Relaxed structures: ScBiFe2O6

In ScBiFe2O6, the spins of the Fe atoms were started parallel, alternating in sign from one plane of Fe to the next, or absent. Indices refer to the conventional cell of the ordered crystal (R3). The atoms, the lattice and the sizes of the moments relaxed in each state.

ScBiFe2O6 (R3), spins ferromagnetic, relaxed in r2SCAN:
{"group": "R3", "cell": {"a": 5.398, "c": 14.023}, "sites": [["Bi", "3a", 0, 0, 0.4971], ["Fe", "3a", 0, 0, 0.2243], ["Fe", "3a", 0, 0, 0.7209], ["O", "9b", 0.0387, 0.3465, 0.2849], ["O", "9b", 0.0907, 0.736, 0.7826], ["Sc", "3a", 0, 0, 0.0091]]}

ScBiFe2O6 (R3), spins ferromagnetic, relaxed in PBEsol (doubtful):
{"group": "R3", "cell": {"a": 5.268, "c": 13.598}, "sites": [["Bi", "3a", 0, 0, 0.4883], ["Fe", "3a", 0, 0, 0.2209], ["Fe", "3a", 0, 0, 0.7101], ["O", "9b", 0.0589, 0.354, 0.2915], ["O", "9b", 0.0983, 0.7587, 0.7844], ["Sc", "3a", 0, 0, 0.0069]]}

ScBiFe2O6 (R3), spins alternating (0001) planes, relaxed in r2SCAN:
{"group": "R3", "cell": {"a": 5.377, "c": 13.899}, "sites": [["Bi", "3a", 0, 0, 0.4957], ["Fe", "3a", 0, 0, 0.222], ["Fe", "3a", 0, 0, 0.7188], ["O", "9b", 0.0441, 0.3485, 0.2857], ["O", "9b", 0.0961, 0.7425, 0.7839], ["Sc", "3a", 0, 0, 0.0084]]}

ScBiFe2O6 (R3), spins alternating (0001) planes, relaxed in PBEsol:
{"group": "R3", "cell": {"a": 5.348, "c": 13.768}, "sites": [["Bi", "3a", 0, 0, 0.5054], ["Fe", "3a", 0, 0, 0.2815], ["Fe", "3a", 0, 0, 0.7767], ["O", "9b", 0.0153, 0.3784, 0.0473], ["O", "9b", 0.0197, 0.5895, 0.5495], ["Sc", "3a", 0, 0, 0.992]]}

ScBiFe2O6 (R3), no spin, relaxed in r2SCAN:
{"group": "R3", "cell": {"a": 5.255, "c": 13.116}, "sites": [["Bi", "3a", 0, 0, 0.4889], ["Fe", "3a", 0, 0, 0.2168], ["Fe", "3a", 0, 0, 0.7143], ["O", "9b", 0.0602, 0.3469, 0.2899], ["O", "9b", 0.0963, 0.7454, 0.7878], ["Sc", "3a", 0, 0, 0.0009]]}

ScBiFe2O6 (R3), no spin, relaxed in PBEsol:
{"group": "R3", "cell": {"a": 5.249, "c": 12.886}, "sites": [["Bi", "3a", 0, 0, 0.484], ["Fe", "3a", 0, 0, 0.2184], ["Fe", "3a", 0, 0, 0.7149], ["O", "9b", 0.062, 0.3463, 0.2909], ["O", "9b", 0.1011, 0.7493, 0.7881], ["Sc", "3a", 0, 0, 0.9993]]}
